Relaxed structures: BaSe

In BaSe, every Ba atom was replaced by Ca or Fe. Each began in the structure of BaSe, and the atoms and the lattice relaxed within its symmetry.

BaSe (P63/mmc), relaxed in PBEsol (VASP):
{"group": "P6_3/mmc", "cell": {"a": 4.491, "c": 7.936}, "sites": [["Ba", "2c", "1/3", "2/3", 0.25], ["Se", "2a", 0, 0, 0]]}

BaSe (P63/mmc), relaxed in r2SCAN (GPAW):
{"group": "P6_3/mmc", "cell": {"a": 4.574, "c": 8.084}, "sites": [["Ba", "2c", "1/3", "2/3", 0.25], ["Se", "2a", 0, 0, 0]]}

BaSe (P63/mmc), relaxed in TM (VASP):
{"group": "P6_3/mmc", "cell": {"a": 4.52, "c": 8.021}, "sites": [["Ba", "2c", "1/3", "2/3", 0.25], ["Se", "2a", 0, 0, 0]]}

CaSe (P63/mmc), relaxed in PBEsol (VASP):
{"group": "P6_3/mmc", "cell": {"a": 4.045, "c": 7.26}, "sites": [["Ca", "2c", "1/3", "2/3", 0.25], ["Se", "2a", 0, 0, 0]]}

CaSe (P63/mmc), relaxed in r2SCAN (GPAW):
{"group": "P6_3/mmc", "cell": {"a": 4.093, "c": 7.34}, "sites": [["Ca", "2c", "1/3", "2/3", 0.25], ["Se", "2a", 0, 0, 0]]}

CaSe (P63/mmc), relaxed in TM (VASP):
{"group": "P6_3/mmc", "cell": {"a": 4.064, "c": 7.32}, "sites": [["Ca", "2c", "1/3", "2/3", 0.25], ["Se", "2a", 0, 0, 0]]}

FeSe (P63/mmc), spin-polarized, not the ground state, unstable to distortion according to a learned potential, relaxed in PBEsol (VASP):
{"group": "P6_3/mmc", "cell": {"a": 3.158, "c": 6.836}, "sites": [["Fe", "2c", "1/3", "2/3", 0.25], ["Se", "2a", 0, 0, 0]]}

FeSe (P63/mmc), spin-polarized, not the ground state, unstable to distortion according to a learned potential, relaxed in r2SCAN (GPAW) (doubtful):
{"group": "P6_3/mmc", "cell": {"a": 3.54, "c": 6.673}, "sites": [["Fe", "2c", "1/3", "2/3", 0.25], ["Se", "2a", 0, 0, 0]]}

FeSe (P63/mmc), spin-polarized, not the ground state, unstable to distortion according to a learned potential, relaxed in TM (VASP):
{"group": "P6_3/mmc", "cell": {"a": 3.247, "c": 6.893}, "sites": [["Fe", "2c", "1/3", "2/3", 0.25], ["Se", "2a", 0, 0, 0]]}
